Relaxed structures: ZrTiWSi6

In ZrTiWSi6, every Zr atom was replaced by V, Nb or Hf. Each began in the structure of ZrTiWSi6, and the atoms and the lattice relaxed within its symmetry.

ZrTiWSi6 (P2), relaxed in AM05 (VASP):
{"group": "P2", "cell": {"a": 4.736, "b": 6.563, "c": 4.741, "beta": 119.48}, "sites": [["Si", "2e", 0.1544, 0.6732, 0.3148], ["Si", "2e", 0.1604, 0.3328, 0.8432], ["Si", "2e", 0.3296, 0.9942, 0.1592], ["Ti", "1c", 0.5, 0.6662, 0], ["W", "1b", 0, 0.0006, 0.5], ["Zr", "1d", 0.5, 0.3331, 0.5]]}

HfTiWSi6 (P2), relaxed in AM05 (VASP):
{"group": "P2", "cell": {"a": 4.721, "b": 6.545, "c": 4.725, "beta": 119.56}, "sites": [["Hf", "1d", 0.5, 0.333, 0.5], ["Si", "2e", 0.1552, 0.6723, 0.3156], ["Si", "2e", 0.1608, 0.3332, 0.8437], ["Si", "2e", 0.3297, 0.9945, 0.1595], ["Ti", "1c", 0.5, 0.6657, 0], ["W", "1b", 0, 0.0013, 0.5]]}

VTiWSi6 (P2), held on the lattice of ZrTiWSi6, relaxed in r2SCAN (our DFT code):
{"group": "P2", "cell": {"a": 4.775, "b": 6.585, "c": 4.777, "beta": 119.36}, "sites": [["Si", "2e", 0.1584, 0.6634, 0.3107], ["Si", "2e", 0.1601, 0.3326, 0.8378], ["Si", "2e", 0.3293, 0.004, 0.1696], ["Ti", "1c", 0.5, 0.6671, 0], ["V", "1d", 0.5, 0.3343, 0.5], ["W", "1b", 0, 0.9986, 0.5]]}

VTiWSi6 (P2), held on the lattice of ZrTiWSi6, relaxed in PBEsol (our DFT code):
{"group": "P2", "cell": {"a": 4.751, "b": 6.574, "c": 4.756, "beta": 119.47}, "sites": [["Si", "2e", 0.1604, 0.6632, 0.3139], ["Si", "2e", 0.1621, 0.333, 0.8382], ["Si", "2e", 0.3299, 0.0037, 0.1692], ["Ti", "1c", 0.5, 0.6675, 0], ["V", "1d", 0.5, 0.3339, 0.5], ["W", "1b", 0, 0.9988, 0.5]]}
